Crystal record: FeCo2Ni2Pt (Amm2)

FeCo2Ni2Pt was derived from FeCo4Pt (Amm2; itself made from Co by substitution) by making a 1 + 1 superlattice of Co and Ni (100) planes (on the ordered crystal's own axes).

Structure relaxed by PBEsol in the program VASP. Also run on that structure: r2SCAN (VASP) and GAM (VASP). Relaxed separately: the machine-learned potential PET-OMat-S.

Computing times, on virtual CPUs of a shared Intel Xeon server
Method | k-points | One run
PBEsol (VASP) | 11×10×11 | not given
GAM (VASP) | 11×10×11 | not given
r2SCAN (VASP) | 11×10×11 | not given
PET-OMat-S | n/a | under 1 s on 1 CPU
PBEsol+DMFT (w2dynamics) | 12×12×12 | 16 min on 16 CPUs
One run is the wall time to compute the 6-atom cell from scratch, at fixed geometry with those k-points, plus any analysis of its bands, orbitals and charges, which differs between methods. DMFT's k-points and times are for primitive cells, which can have fewer atoms, and one run covers its bands and all the iterations of its loop.

GAM is a nonseparable gradient functional of the Minnesota family, made for molecules, including those with transition metals. The density of states is a broadened average over interpolated bands, and can be 20% or more from the value at the Fermi level itself. Bulk FeCo2Ni2Pt (1 + 1 superlattice) was computed with parallel spins. At its relaxed geometry under PBEsol, the lower of two antiparallel starts ends about 30 meV per magnetic atom higher, and no other order was tried.

Formation energy (eV/atom): PBEsol gives −0.071, PET-OMat-S gives −0.084
Spin moment per atom (μB): PBEsol gives 1.24, r2SCAN gives 1.35, GAM gives 1.36
Volume per atom (Å³): PBEsol gives 11.37, PET-OMat-S gives 11.85
Bulk modulus (GPa): PET-OMat-S gives 178
Density of states within 0.4 eV of E_F (states/eV per atom): PBEsol gives 1.09, r2SCAN gives 0.77, GAM gives 0.98

It has no band gap in PBEsol, and the states at the Fermi level are mainly Co d and Ni d. Dynamical mean-field theory (PBEsol+DMFT in w2dynamics; U = 7.3 eV and J = 0.88 eV on Co d; U = 6.6 eV and J = 0.82 eV on Fe d; U = 8.5 eV and J = 0.93 eV on Ni d) describes the paramagnet at 600 K. Such results depend on U and J. The paramagnet is a bad metal, in which d electrons of Fe scatter too strongly to form quasiparticles, so it has no mass enhancement. It has unscreened d moments of up to 2.3 μB.

At 0 K, PET-OMat-S finds no imaginary vibration in a supercell of 48 atoms.

Orthorhombic, Amm2 (No. 38), with a = 3.585 Å, b = 3.561 Å, c = 10.683 Å
Fe 2a (0, 0, 0.9945)
Ni 2a (0, 0, 0.6657), 2a (0, 0, 0.3380)
Co 2b (1/2, 0, 0.4948), 2b (1/2, 0, 0.8394)
Pt 2b (1/2, 0, 0.1676)